Relaxed structures from a DFT study of interstitial C in Ga2O3 (R-3c)

They can include metastable forms and reference structures, such as a clean host or a free molecule. Learned potentials proposed many of the starting structures, and made any amorphous part.

A periodic cell (CGa76O114, charge +4), relaxed in r2SCAN:
191
Lattice="7.4783 10.0743 4.4812 12.4638 -1.4392 -4.4812 -4.9855 11.5135 -4.4812" pbc="T T T"
O 8.236 8.525 -7.833
O 5.736 10.214 -7.847
O 8.435 11.574 -7.843
Ga 7.484 10.099 -7.02
Ga 7.477 7.222 -6.423
Ga 4.969 11.482 -6.428
Ga 9.979 11.547 -6.432
O 9.264 4.461 -5.577
O 6.533 5.761 -5.6
O 11.503 5.809 -5.63
O 4.264 7.063 -5.587
O 9.236 7.097 -5.624
O 1.701 8.707 -5.603
O 6.73 8.776 -5.595
O 11.691 8.799 -5.605
O 3.983 10.048 -5.606
O 8.985 10.118 -5.599
O 1.723 11.363 -5.597
O 6.701 11.362 -5.602
O 11.711 11.405 -5.604
O 4.238 13.057 -5.578
O 9.208 13.13 -5.628
O 6.516 14.338 -5.575
O 11.506 14.412 -5.579
O 9.256 15.743 -5.575
Ga 7.482 15.828 -4.992
Ga 7.51 4.325 -4.772
Ga 5.001 8.635 -4.768
Ga -0.033 8.696 -4.792
Ga 9.961 8.682 -4.78
Ga 2.476 12.937 -4.777
Ga 7.492 12.871 -4.785
Ga 12.49 12.946 -4.775
Ga 10.038 17.321 -4.786
Ga 12.413 1.429 -4.259
Ga 9.994 5.81 -4.264
Ga 5.032 5.754 -4.188
Ga -2.507 10.115 -4.189
Ga 2.5 10.07 -4.19
Ga 7.473 10.06 -4.181
Ga 12.471 10.063 -4.182
Ga 10.046 14.404 -4.151
Ga 12.483 18.711 -4.185
Ga 4.959 14.325 -4.148
O 8.217 14.396 -3.484
O 5.87 15.911 -3.483
O 8.358 17.187 -3.481
O 8.463 0.001 -3.353
O 10.743 1.341 -3.36
O 8.301 3.012 -3.362
O 13.114 3.197 -3.362
O 6.007 4.312 -3.363
O 11.172 4.319 -3.362
C 12.467 4.318 -3.362
O 13.115 5.439 -3.363
O 3.269 5.596 -3.393
O 8.303 5.621 -3.364
O 5.761 7.319 -3.352
O 10.751 7.299 -3.362
O 3.475 8.63 -3.368
O 8.476 8.638 -3.365
O 13.418 8.581 -3.362
O -1.492 8.664 -3.394
O 0.759 9.921 -3.358
O 5.741 9.938 -3.356
O 10.731 9.945 -3.354
O 3.238 11.638 -3.365
O 13.225 11.637 -3.361
O -1.746 11.68 -3.362
O 8.244 11.673 -3.361
O 0.976 12.956 -3.363
O 10.959 12.956 -3.353
O -1.768 14.317 -3.362
O 3.249 14.26 -3.352
O 13.235 14.256 -3.363
O 15.721 15.965 -3.368
O 13.456 17.274 -3.357
O 10.701 18.571 -3.363
O 5.985 12.931 -3.325
O 10.742 15.987 -3.327
O 0.739 7.195 -3.243
Ga 2.564 7.18 -2.573
Ga -2.51 7.262 -2.575
Ga 9.992 2.832 -2.457
Ga 5.019 2.882 -2.535
Ga 14.993 2.921 -2.461
Ga 7.5 7.18 -2.54
Ga 12.418 7.204 -2.46
Ga -0.011 11.538 -2.537
Ga 4.964 11.489 -2.53
Ga 9.99 11.524 -2.531
Ga 14.946 11.491 -2.532
Ga 2.496 15.817 -2.528
Ga 12.502 15.826 -2.53
Ga 9.959 20.158 -2.531
Ga 7.481 15.831 -2.396
Ga 7.508 4.301 -1.954
Ga 14.931 8.625 -1.951
Ga 4.974 0.03 -1.944
Ga 2.564 4.265 -1.936
Ga 5.011 8.629 -1.941
Ga 0.012 8.719 -1.936
Ga 9.957 8.668 -1.946
Ga 2.478 12.93 -1.946
Ga 7.448 12.893 -1.929
Ga 17.371 12.919 -1.935
Ga 12.496 12.952 -1.942
Ga 0.043 17.268 -1.946
Ga 4.954 17.328 -1.931
Ga 10.041 17.273 -1.931
Ga 0.002 5.752 -1.729
O 4.217 1.597 -1.119
O 1.48 2.912 -1.094
O 6.518 2.871 -1.123
O -0.811 4.174 -1.146
O 4.272 4.19 -1.123
O 9.263 4.174 -1.146
O 1.777 5.845 -1.149
O 6.765 5.874 -1.119
O 11.66 5.897 -1.093
O 16.727 5.878 -1.123
O 4.024 7.168 -1.142
O 8.986 7.227 -1.121
O 13.944 7.166 -1.147
O 1.726 8.46 -1.095
O 6.731 8.497 -1.115
O 11.685 8.512 -1.097
O 16.665 8.479 -1.119
O 4.218 10.177 -1.119
O 9.206 10.24 -1.126
O 14.187 10.195 -1.121
O 1.5 11.488 -1.121
O 6.479 11.488 -1.106
O 11.475 11.539 -1.115
O 16.452 11.479 -1.121
O 4.211 12.791 -1.128
O 14.233 12.823 -1.118
O 9.186 12.886 -1.12
O 1.766 14.521 -1.115
O 6.718 14.506 -1.119
O 11.75 14.521 -1.127
O 4.078 15.828 -1.119
O 9.012 15.831 -1.119
O 1.777 17.136 -1.124
O 6.716 17.156 -1.12
O 4.22 18.869 -1.107
O 6.482 20.185 -1.127
Ga 2.475 1.46 -0.289
Ga 5.034 5.749 -0.298
Ga 9.902 5.788 -0.306
Ga 2.487 10.047 -0.29
Ga 17.424 10.041 -0.297
Ga 7.471 10.064 -0.29
Ga 12.463 10.1 -0.293
Ga 4.954 14.33 -0.31
Ga 10.045 14.393 -0.308
Ga 2.491 18.726 -0.286
Ga 2.531 7.156 0.219
Ga 7.483 15.831 0.157
Ga 4.974 2.883 0.3
Ga 7.474 7.209 0.298
Ga 12.424 7.252 0.331
Ga 4.959 11.477 0.294
Ga 9.968 11.511 0.291
Ga 14.97 11.523 0.302
Ga 2.497 15.841 0.293
O 5.743 4.448 1.128
O 8.486 5.736 1.119
O 3.443 5.754 1.118
O 5.742 7.053 1.116
O 3.213 8.713 1.118
O 8.232 8.771 1.123
O 13.219 8.769 1.129
O 5.955 10.064 1.128
O 10.954 10.089 1.118
O 3.225 11.357 1.12
O 8.232 11.387 1.112
O 13.227 11.391 1.12
O 5.708 13.082 1.088
O 10.709 13.094 1.124
O 3.497 14.406 1.124
O 10.704 7.063 1.156
O 8.355 14.475 1.243
O 5.871 15.749 1.243
Ga 4.966 8.626 1.941
Ga 7.431 12.899 1.91
Ga 9.961 8.666 1.951
Ga 7.464 10.058 2.536
O 6.692 11.642 3.34
O 6.49 8.635 3.365
O 9.2 9.971 3.362

A periodic cell (CGa76O114), relaxed in r2SCAN:
191
Lattice="7.4783 10.0743 4.4812 12.4638 -1.4392 -4.4812 -4.9855 11.5135 -4.4812" pbc="T T T"
O 5.747 10.2 -7.851
O 8.229 8.506 -7.843
O 8.457 11.514 -7.835
Ga 7.481 10.076 -7.015
Ga 7.446 7.203 -6.43
Ga 5.001 11.509 -6.435
Ga 9.971 11.518 -6.426
O 9.177 4.443 -5.593
O 6.48 5.753 -5.6
O 4.23 7.08 -5.613
O 9.146 7.105 -5.581
O 1.743 8.778 -5.624
O 6.716 8.783 -5.611
O 11.7 8.759 -5.602
O 4.009 10.089 -5.619
O 8.989 10.087 -5.596
O 1.745 11.391 -5.609
O 6.729 11.39 -5.598
O 11.71 11.378 -5.606
O 4.25 13.072 -5.588
O 9.213 13.091 -5.608
O 6.504 14.398 -5.597
O 11.488 14.373 -5.571
O 9.226 15.705 -5.603
O 11.328 5.846 -5.545
Ga 7.451 4.301 -4.772
Ga 0.002 8.636 -4.795
Ga 4.991 8.653 -4.799
Ga 9.962 8.654 -4.771
Ga 2.519 12.946 -4.761
Ga 12.471 12.939 -4.767
Ga 7.481 12.956 -4.767
Ga 9.982 17.276 -4.773
Ga 12.131 4.349 -4.631
Ga 12.462 1.429 -4.194
Ga 4.987 5.764 -4.192
Ga 9.859 5.835 -4.166
Ga -2.498 10.059 -4.18
Ga 2.473 10.111 -4.22
Ga 7.479 10.085 -4.182
Ga 12.465 10.061 -4.192
Ga 4.99 14.395 -4.163
Ga 9.981 14.387 -4.177
Ga 12.47 18.705 -4.194
O 8.464 -0.006 -3.371
O 8.224 3 -3.356
O 13.208 3.036 -3.393
O 5.969 4.314 -3.367
O 3.242 5.667 -3.397
O 5.742 7.342 -3.378
O 0.78 7.383 -3.443
O -1.519 8.627 -3.352
O 13.437 8.609 -3.375
O 3.507 8.712 -3.408
O 0.751 9.957 -3.374
O 5.751 9.956 -3.358
O 10.728 9.951 -3.361
O -1.743 11.634 -3.356
O 3.255 11.646 -3.36
O 13.216 11.628 -3.361
O 8.238 11.651 -3.359
O 0.992 12.943 -3.351
O 10.955 12.945 -3.354
O 5.973 12.955 -3.353
O -1.736 14.264 -3.369
O 8.24 14.265 -3.358
O 10.729 15.961 -3.361
O 15.705 15.959 -3.352
O 8.463 17.266 -3.36
O 13.442 17.266 -3.357
O 10.731 18.58 -3.372
O 10.725 1.305 -3.347
O 10.821 4.366 -3.276
O 8.18 5.638 -3.339
O 13.121 5.625 -3.332
O 10.688 7.353 -3.333
O 8.444 8.65 -3.345
O 3.264 14.251 -3.336
O 13.224 14.253 -3.348
O 5.747 15.958 -3.349
Ga 2.558 7.306 -2.671
Ga 9.976 20.148 -2.551
Ga 5.065 2.841 -2.527
Ga 9.937 2.85 -2.499
Ga 14.959 2.871 -2.527
Ga -2.519 7.2 -2.518
Ga 7.459 7.215 -2.516
Ga 12.43 7.211 -2.516
Ga 0 11.506 -2.534
Ga 4.99 11.515 -2.531
Ga 9.973 11.514 -2.534
Ga 14.947 11.49 -2.539
Ga 2.51 15.821 -2.519
Ga 7.48 15.832 -2.516
Ga 12.458 15.823 -2.534
Ga 14.948 8.622 -1.954
Ga 9.973 17.272 -1.954
Ga 4.986 -0.015 -1.943
Ga 2.636 4.137 -1.944
Ga 7.477 4.323 -1.929
Ga 12.465 4.337 -1.883
Ga -0.02 8.618 -1.947
Ga 5.008 8.643 -1.948
Ga 9.955 8.641 -1.933
Ga 2.494 12.941 -1.931
Ga 12.458 12.947 -1.942
Ga 17.415 12.941 -1.946
Ga 7.483 12.951 -1.935
Ga 0.016 17.249 -1.919
Ga 4.99 17.265 -1.933
O 0.921 5.974 -1.554
O 4.018 7.175 -1.189
O 1.732 8.466 -1.177
O 4.243 1.545 -1.111
O 1.493 2.792 -1.138
O 6.551 2.845 -1.123
O 4.381 4.121 -1.11
O -0.837 4.162 -1.06
O 9.2 4.18 -1.089
O 6.723 5.891 -1.109
O 11.693 5.894 -1.084
O 16.706 5.884 -1.11
O 8.984 7.195 -1.106
O 13.971 7.187 -1.123
O 6.725 8.511 -1.113
O 11.7 8.504 -1.116
O 16.687 8.494 -1.134
O 4.225 10.191 -1.121
O 9.213 10.205 -1.114
O 14.193 10.186 -1.128
O 1.515 11.493 -1.118
O 6.496 11.512 -1.115
O 11.486 11.505 -1.113
O 16.449 11.492 -1.125
O 4.232 12.814 -1.109
O 9.23 12.813 -1.125
O 14.19 12.806 -1.12
O 1.746 14.51 -1.103
O 6.723 14.519 -1.116
O 11.698 14.517 -1.119
O 4.013 15.825 -1.102
O 8.989 15.836 -1.127
O 1.746 17.134 -1.103
O 6.72 17.133 -1.116
O 4.23 18.83 -1.11
O 6.495 20.143 -1.119
C 1.993 5.66 -0.921
Ga 2.502 1.403 -0.283
Ga 4.99 5.755 -0.284
Ga 9.958 5.754 -0.274
Ga 2.483 10.025 -0.315
Ga 7.478 10.078 -0.285
Ga 12.464 10.065 -0.295
Ga 17.445 10.061 -0.3
Ga 4.998 14.387 -0.284
Ga 9.961 14.398 -0.299
Ga 2.496 18.71 -0.291
Ga 5.015 2.869 0.311
Ga 7.481 7.19 0.307
Ga 12.462 7.189 0.308
Ga 4.976 11.506 0.297
Ga 9.975 11.507 0.293
Ga 14.966 11.502 0.286
Ga 2.496 15.825 0.307
Ga 7.499 15.818 0.329
Ga 2.462 7.132 0.379
O 5.78 4.43 1.138
O 8.465 5.755 1.138
O 5.749 7.066 1.116
O 10.725 7.067 1.134
O 3.231 8.72 1.108
O 8.232 8.76 1.125
O 13.219 8.759 1.12
O 5.957 10.066 1.119
O 10.952 10.07 1.123
O 3.238 11.356 1.114
O 8.235 11.37 1.116
O 13.237 11.357 1.116
O 5.737 13.075 1.127
O 10.785 13.062 1.125
O 8.472 14.322 1.056
O 3.472 14.378 1.128
O 5.755 15.703 1.149
O 3.56 5.732 1.213
Ga 4.982 8.621 1.943
Ga 7.479 12.946 1.94
Ga 9.966 8.633 1.951
Ga 7.477 10.069 2.536
O 6.499 8.629 3.359
O 9.212 9.922 3.365
O 6.709 11.631 3.356

A periodic cell (CGa76O114, charge -2), relaxed in r2SCAN:
191
Lattice="7.4783 10.0743 4.4812 12.4638 -1.4392 -4.4812 -4.9855 11.5135 -4.4812" pbc="T T T"
O 8.398 11.637 -8.084
O 8.066 8.479 -7.989
O 5.706 10.226 -7.873
Ga 7.453 10.232 -7.143
Ga 7.498 7.225 -6.428
Ga 4.928 11.537 -6.426
Ga 9.995 11.621 -6.368
O 9.555 9.031 -6.21
C 8.841 10.217 -5.821
O 9.217 4.324 -5.573
O 6.485 5.736 -5.608
O 11.51 5.735 -5.6
O 4.203 7.05 -5.587
O 6.64 8.662 -5.592
O 1.719 8.768 -5.597
O 3.976 10.07 -5.607
O 1.719 11.395 -5.599
O 11.783 11.391 -5.606
O 6.571 11.512 -5.576
O 4.187 13.113 -5.604
O 9.184 13.22 -5.598
O 6.481 14.413 -5.594
O 11.491 14.409 -5.589
O 9.213 15.757 -5.61
O 9.166 6.801 -5.503
O 11.92 8.706 -5.504
Ga 7.465 4.301 -4.784
Ga 12.497 4.339 -4.779
Ga 4.98 8.629 -4.774
Ga -0.034 8.666 -4.77
Ga 2.472 12.96 -4.765
Ga 7.454 12.958 -4.77
Ga 12.48 12.966 -4.776
Ga 9.973 17.287 -4.761
Ga 10.124 8.412 -4.647
Ga 12.409 1.522 -4.263
Ga 7.567 10.036 -4.323
Ga 9.94 5.646 -4.155
Ga 4.996 5.753 -4.2
Ga 2.492 10.081 -4.193
Ga 12.498 10.072 -4.187
Ga 4.976 14.403 -4.185
Ga 9.957 14.405 -4.186
Ga 12.47 18.693 -4.188
Ga -2.553 10.133 -3.892
O -1.631 11.728 -3.491
O 8.436 -0.002 -3.355
O 10.686 1.34 -3.413
O 13.214 3.054 -3.385
O 5.949 4.303 -3.365
O 3.256 5.629 -3.369
O 13.237 5.643 -3.362
O 0.772 7.334 -3.359
O 3.486 8.642 -3.37
O 0.767 9.947 -3.361
O 5.797 9.929 -3.378
O 10.75 9.899 -3.364
O 3.27 11.644 -3.374
O 13.228 11.637 -3.351
O 10.945 12.937 -3.378
O 0.994 12.96 -3.359
O 13.219 14.249 -3.363
O 3.246 14.273 -3.353
O 8.226 14.296 -3.351
O 10.714 15.96 -3.357
O 13.401 17.231 -3.393
O 10.725 18.581 -3.357
O 8.213 2.988 -3.347
O 10.959 4.29 -3.343
O 8.212 5.569 -3.316
O 10.759 7.212 -3.301
O 5.739 7.293 -3.326
O -1.516 8.629 -3.322
O 8.517 8.559 -3.338
O 13.481 8.638 -3.323
O 8.207 11.689 -3.337
O 5.948 12.994 -3.33
O -1.744 14.305 -3.333
O 15.714 15.945 -3.347
O 5.734 15.97 -3.346
O 8.453 17.282 -3.343
Ga 5.023 11.496 -2.572
Ga 9.949 11.488 -2.579
Ga 4.974 2.876 -2.534
Ga 9.954 2.868 -2.524
Ga 14.939 2.924 -2.536
Ga -2.506 7.164 -2.489
Ga 2.52 7.201 -2.54
Ga 7.484 7.175 -2.534
Ga 12.5 7.191 -2.502
Ga 0.005 11.511 -2.518
Ga 14.958 11.506 -2.532
Ga 2.486 15.835 -2.527
Ga 7.472 15.841 -2.522
Ga 12.459 15.826 -2.534
Ga 9.954 20.145 -2.527
Ga 2.513 4.337 -1.976
Ga 5.019 8.637 -1.964
Ga 12.451 12.937 -1.952
Ga 17.456 12.907 -1.966
Ga 7.485 12.959 -1.953
Ga 4.958 0.003 -1.924
Ga 7.467 4.308 -1.936
Ga 12.459 4.322 -1.937
Ga 0.043 8.607 -1.945
Ga 9.957 8.623 -1.905
Ga 14.957 8.641 -1.944
Ga 2.519 12.962 -1.947
Ga -0.004 17.277 -1.942
Ga 4.98 17.28 -1.931
Ga 9.963 17.276 -1.935
O 1.53 2.918 -1.213
O 4.216 1.611 -1.144
O 6.485 2.885 -1.11
O -0.74 4.214 -1.149
O 4.23 4.204 -1.119
O 9.209 4.194 -1.107
O 1.76 5.899 -1.132
O 6.728 5.88 -1.104
O 11.716 5.881 -1.094
O 16.679 5.89 -1.13
O 4.027 7.202 -1.125
O 8.995 7.178 -1.092
O 13.976 7.207 -1.102
O 1.786 8.497 -1.125
O 6.74 8.497 -1.117
O 11.702 8.497 -1.11
O 16.675 8.502 -1.12
O 4.248 10.202 -1.14
O 9.213 10.205 -1.133
O 14.191 10.201 -1.11
O 1.577 11.531 -1.117
O 6.501 11.517 -1.122
O 11.475 11.494 -1.136
O 16.45 11.49 -1.135
O 4.245 12.825 -1.123
O 9.222 12.825 -1.125
O 14.185 12.809 -1.119
O 1.752 14.531 -1.117
O 6.726 14.531 -1.117
O 11.697 14.51 -1.139
O 4.008 15.831 -1.116
O 8.988 15.841 -1.117
O 1.734 17.138 -1.125
O 6.721 17.148 -1.103
O 4.235 18.821 -1.113
O 6.496 20.157 -1.115
Ga 2.457 1.462 -0.317
Ga 4.993 5.76 -0.294
Ga 9.975 5.754 -0.27
Ga 2.516 10.078 -0.301
Ga 7.48 10.073 -0.299
Ga 12.454 10.069 -0.277
Ga 17.441 10.068 -0.311
Ga 4.99 14.396 -0.304
Ga 9.966 14.391 -0.312
Ga 2.49 18.713 -0.334
Ga 4.967 2.876 0.305
Ga 2.51 7.209 0.286
Ga 7.486 7.199 0.305
Ga 12.45 7.199 0.32
Ga 4.994 11.519 0.27
Ga 9.98 11.512 0.278
Ga 14.941 11.507 0.297
Ga 2.501 15.835 0.306
Ga 7.473 15.849 0.296
O 5.734 4.445 1.125
O 3.477 5.772 1.118
O 8.451 5.75 1.128
O 5.742 7.063 1.119
O 10.72 7.073 1.137
O 3.264 8.77 1.114
O 8.24 8.767 1.124
O 13.215 8.767 1.122
O 5.965 10.075 1.091
O 10.941 10.07 1.126
O 3.267 11.385 1.118
O 8.24 11.383 1.089
O 13.208 11.38 1.121
O 5.754 13.094 1.101
O 10.737 13.09 1.086
O 3.471 14.378 1.11
O 8.459 14.413 1.089
O 5.739 15.703 1.123
Ga 4.994 8.643 1.939
Ga 7.507 12.955 1.904
Ga 9.96 8.636 2.045
Ga 7.476 10.083 2.528
O 6.461 8.637 3.313
O 6.671 11.662 3.271
O 9.195 9.945 3.358

A periodic cell (CGa76O114, charge -1, atomic moments summing to 0.8 μB), relaxed in r2SCAN:
191
Lattice="7.4783 10.0743 4.4812 12.4638 -1.4392 -4.4812 -4.9855 11.5135 -4.4812" pbc="T T T"
O 8.406 11.555 -7.996
O 8.139 8.511 -7.929
O 5.697 10.214 -7.872
Ga 7.411 10.17 -7.07
Ga 7.509 7.207 -6.426
Ga 4.927 11.537 -6.438
Ga 9.999 11.666 -6.435
O 9.502 9.169 -6.075
O 9.216 4.341 -5.579
O 6.499 5.747 -5.606
O 11.511 5.723 -5.596
O 4.229 7.065 -5.595
O 6.698 8.736 -5.646
O 1.73 8.766 -5.591
O 3.99 10.073 -5.604
C 8.926 10.304 -5.628
O 1.726 11.387 -5.596
O 11.763 11.385 -5.614
O 6.617 11.474 -5.634
O 4.196 13.101 -5.6
O 9.188 13.222 -5.598
O 6.484 14.4 -5.592
O 11.492 14.406 -5.592
O 9.219 15.754 -5.604
O 9.197 6.835 -5.519
O 11.867 8.688 -5.506
Ga 7.464 4.298 -4.779
Ga 12.496 4.313 -4.776
Ga 5.007 8.644 -4.79
Ga -0.015 8.652 -4.764
Ga 2.476 12.955 -4.765
Ga 7.462 12.952 -4.774
Ga 12.478 12.957 -4.778
Ga 9.977 17.286 -4.757
Ga 10.138 8.348 -4.613
Ga 12.429 1.473 -4.231
Ga 9.95 5.621 -4.163
Ga 4.997 5.758 -4.196
Ga 2.496 10.075 -4.185
Ga 7.56 10.053 -4.204
Ga 12.485 10.064 -4.186
Ga 4.981 14.398 -4.181
Ga 9.96 14.407 -4.178
Ga 12.463 18.693 -4.194
Ga -2.515 10.107 -4.092
O -1.67 11.702 -3.464
O 8.435 -0.004 -3.359
O 10.692 1.324 -3.403
O 13.217 3.026 -3.376
O 5.955 4.309 -3.363
O 3.261 5.628 -3.367
O 13.239 5.625 -3.356
O 0.772 7.328 -3.357
O 5.76 7.317 -3.361
O 3.496 8.64 -3.369
O 0.764 9.943 -3.355
O 5.796 9.939 -3.379
O 3.265 11.642 -3.367
O 13.222 11.636 -3.357
O 10.949 12.94 -3.375
O 0.986 12.954 -3.358
O 3.249 14.266 -3.354
O 13.223 14.253 -3.36
O 10.725 15.963 -3.353
O 15.72 15.957 -3.352
O 13.427 17.249 -3.38
O 10.727 18.58 -3.354
O 8.219 2.986 -3.349
O 10.967 4.272 -3.343
O 8.221 5.571 -3.325
O 10.759 7.179 -3.273
O -1.518 8.642 -3.325
O 8.518 8.555 -3.328
O 13.47 8.627 -3.329
O 10.747 9.891 -3.344
O 8.216 11.7 -3.314
O 5.957 12.972 -3.35
O -1.749 14.312 -3.35
O 8.227 14.293 -3.348
O 5.736 15.964 -3.343
O 8.46 17.28 -3.337
Ga 5.011 11.504 -2.555
Ga 9.967 11.494 -2.56
Ga 4.98 2.877 -2.533
Ga 9.958 2.861 -2.521
Ga 14.945 2.941 -2.53
Ga -2.492 7.171 -2.503
Ga 2.523 7.197 -2.54
Ga 7.49 7.166 -2.527
Ga 12.509 7.175 -2.495
Ga -0.008 11.508 -2.524
Ga 14.954 11.507 -2.537
Ga 2.493 15.829 -2.525
Ga 7.474 15.841 -2.521
Ga 12.467 15.829 -2.535
Ga 9.958 20.143 -2.526
Ga 2.506 4.323 -1.957
Ga 5.012 8.633 -1.961
Ga 12.455 12.944 -1.951
Ga 17.456 12.91 -1.96
Ga 4.972 0.003 -1.931
Ga 7.474 4.302 -1.936
Ga 12.462 4.312 -1.931
Ga 0.04 8.601 -1.944
Ga 9.963 8.626 -1.883
Ga 14.956 8.639 -1.948
Ga 2.505 12.954 -1.945
Ga 7.488 12.965 -1.94
Ga 0.008 17.275 -1.939
Ga 4.984 17.276 -1.929
Ga 9.973 17.274 -1.931
O 1.521 2.895 -1.165
O 4.221 1.595 -1.135
O 6.489 2.879 -1.112
O -0.742 4.191 -1.138
O 4.233 4.196 -1.116
O 9.213 4.189 -1.108
O 1.76 5.889 -1.125
O 6.729 5.878 -1.111
O 11.724 5.872 -1.085
O 16.687 5.888 -1.123
O 4.031 7.194 -1.128
O 8.996 7.176 -1.087
O 13.982 7.206 -1.098
O 1.782 8.491 -1.125
O 6.737 8.498 -1.12
O 11.708 8.493 -1.102
O 16.68 8.499 -1.128
O 4.246 10.199 -1.138
O 9.211 10.208 -1.122
O 14.192 10.199 -1.115
O 1.551 11.517 -1.117
O 6.501 11.517 -1.12
O 11.478 11.501 -1.129
O 16.452 11.49 -1.135
O 4.24 12.824 -1.126
O 9.227 12.828 -1.113
O 14.188 12.81 -1.12
O 1.75 14.526 -1.117
O 6.726 14.528 -1.111
O 11.706 14.517 -1.13
O 4.008 15.833 -1.112
O 8.992 15.839 -1.11
O 1.742 17.141 -1.118
O 6.722 17.147 -1.101
O 4.235 18.836 -1.109
O 6.493 20.15 -1.114
Ga 2.469 1.442 -0.32
Ga 9.979 5.747 -0.272
Ga 4.995 5.756 -0.292
Ga 2.511 10.072 -0.299
Ga 7.475 10.073 -0.297
Ga 12.46 10.071 -0.283
Ga 17.438 10.066 -0.313
Ga 4.987 14.393 -0.3
Ga 9.974 14.394 -0.299
Ga 2.489 18.719 -0.307
Ga 4.978 2.877 0.301
Ga 2.508 7.204 0.287
Ga 7.484 7.193 0.305
Ga 12.459 7.193 0.322
Ga 4.99 11.515 0.277
Ga 9.976 11.519 0.287
Ga 14.943 11.506 0.294
Ga 2.5 15.835 0.304
Ga 7.478 15.838 0.302
O 5.741 4.445 1.126
O 3.485 5.775 1.119
O 8.457 5.752 1.134
O 5.747 7.063 1.122
O 10.725 7.068 1.138
O 3.262 8.765 1.115
O 8.236 8.764 1.119
O 13.213 8.765 1.131
O 5.965 10.072 1.101
O 10.946 10.073 1.122
O 3.259 11.384 1.114
O 8.238 11.382 1.104
O 13.211 11.38 1.122
O 5.748 13.084 1.107
O 10.734 13.088 1.108
O 3.472 14.381 1.112
O 8.464 14.403 1.111
O 5.742 15.698 1.125
Ga 4.992 8.637 1.94
Ga 7.493 12.951 1.923
Ga 9.965 8.635 1.983
Ga 7.473 10.078 2.526
O 6.477 8.637 3.332
O 9.205 9.938 3.343
O 6.689 11.65 3.305
